CuAsO4 (C2/m)

The starting structure is a calculated one from the Alexandria database (agm003738497).

We optimised the atoms and lattice with plane-wave r2SCAN+D3(BJ) in VASP, keeping the symmetry. We then ran the hybrid HSE06+D3(BJ) (VASP) and MGGAC (VASP) on the result. For comparison we relaxed it with rev-vdW-DF2 (VASP).

Computing times, on virtual CPUs of a shared Intel Xeon server
Method | k-points | One run
r2SCAN+D3(BJ) (VASP) | 9×9×9 | not given
r2SCAN+D3(BJ) (GPAW) | 9×9×9 | 7.3 min on 8 CPUs
rev-vdW-DF2 (VASP) | 9×9×9 | not given
r2SCAN+D4 (VASP) | 9×9×9 | not given
MGGAC (VASP) | 9×9×9 | not given
HSE06+D3(BJ) (VASP) | 5×5×5 | not given
sX-LDA (VASP) | 5×5×5 | not given
PBEsol+DMFT (w2dynamics) | 14×14×14 | not given
One run is the wall time to compute the 6-atom cell from scratch, at fixed geometry with those k-points, plus any analysis of its bands, orbitals and charges, which differs between methods. DMFT's k-points and times are for primitive cells, which can have fewer atoms, and one run covers its bands and all the iterations of its loop.

A machine-learned potential finds that this structure, once disturbed, distorts and gains at least 14 meV per atom. MGGAC is a meta-GGA whose exchange comes from a model hole and depends on the kinetic energy density alone.

data_CuAsO4
_symmetry_space_group_name_H-M 'C2/m'
_symmetry_Int_Tables_number 12
_cell_length_a 9.237
_cell_length_b 2.719
_cell_length_c 5.923
_cell_angle_alpha 90
_cell_angle_beta 122.26
_cell_angle_gamma 90
loop_
_atom_site_label
_atom_site_fract_x
_atom_site_fract_y
_atom_site_fract_z
O1 0.1519 0 0.5868
O2 0.4395 0 0.1395
Cu1 0 0 0
As1 0 0.5 0.5

Cu has 4 O at 1.83 Å; As has 6 O at 1.82 to 1.90 Å.

Property | Method and value
Band gap (eV) | r2SCAN+D3(BJ) gives 0.68, HSE06+D3(BJ) gives 2.02, rev-vdW-DF2 gives 0.51, MGGAC gives 0.85
Formation energy (eV/atom) | r2SCAN+D3(BJ) gives −0.968, rev-vdW-DF2 gives −0.931
Volume per atom (Å³) | r2SCAN+D3(BJ) gives 10.48, rev-vdW-DF2 gives 10.99
Harmonic-mean hole mass (m_e) | r2SCAN+D3(BJ) gives 3.86, rev-vdW-DF2 gives 4.37, MGGAC gives 3.71

In r2SCAN+D3(BJ) the gap is indirect; the valence edge is mainly O p and Cu d; the conduction edge is mainly Cu d and O p. Dynamical mean-field theory (PBEsol+DMFT in w2dynamics; U = 9.4 eV and J = 0.98 eV on Cu d; a static U of 2 eV on As p and 8 eV on O p) describes the paramagnet at 600 K. Such results depend on U and J, and a gap is typically 0.6 eV off. The paramagnet is an insulator, whose states are 13% Cu d just below the gap and 36% just above. It has a gap of about 0.9 eV and no large unscreened d moment.